Relaxed structures: Nb3W4

Shear strain was applied to Nb3W4 between [010] and [001]. The strain is the decrease of the right angle between them, in hundredths of a radian. Indices refer to the conventional cell of the ordered crystal (Cm). On the cubic axes of the simpler crystal in which Nb and W aren't told apart, [001] is of the type <111> and [010] is of the type <110>. Only the atoms relaxed in the strained cells.

Nb3W4 (Cm), +1.5% shear strain between [010] and [001], relaxed in PBE (VASP):
7
Lattice="-0.021 -2.7929 0.0003 -4.5669 -0.0342 0 2.2904 0.9466 -9.2334" pbc="T T T"
Nb 0.001 0.003 -7.915
Nb -2.29 -0.948 -6.56
W -0.014 -1.855 -5.231
W -2.283 -0.017 -3.945
W -0.007 -0.927 -2.661
Nb -2.298 -1.887 -1.354
W -0.001 -0.011 -0.033

Nb3W4 (Cm), +3% shear strain between [010] and [001], relaxed in PBE (VASP):
7
Lattice="-0.0419 -2.7929 0.0003 -4.5669 -0.0684 0 2.2974 0.9637 -9.2334" pbc="T T T"
Nb 0.001 0.003 -7.915
Nb -2.297 -0.966 -6.56
W -0.028 -1.855 -5.232
W -2.283 -0.034 -3.945
W -0.014 -0.927 -2.661
Nb -2.313 -1.904 -1.354
W -0.001 -0.011 -0.033

Nb3W4 (Cm), +4.5% shear strain between [010] and [001], relaxed in PBE (VASP):
7
Lattice="-0.0629 -2.7929 0.0003 -4.5669 -0.1027 0 2.3044 0.9809 -9.2334" pbc="T T T"
Nb 0.001 0.003 -7.915
Nb -2.304 -0.983 -6.561
W -0.042 -1.855 -5.232
W -2.283 -0.051 -3.945
W -0.02 -0.927 -2.661
Nb -2.327 -1.921 -1.354
W -0.001 -0.01 -0.033
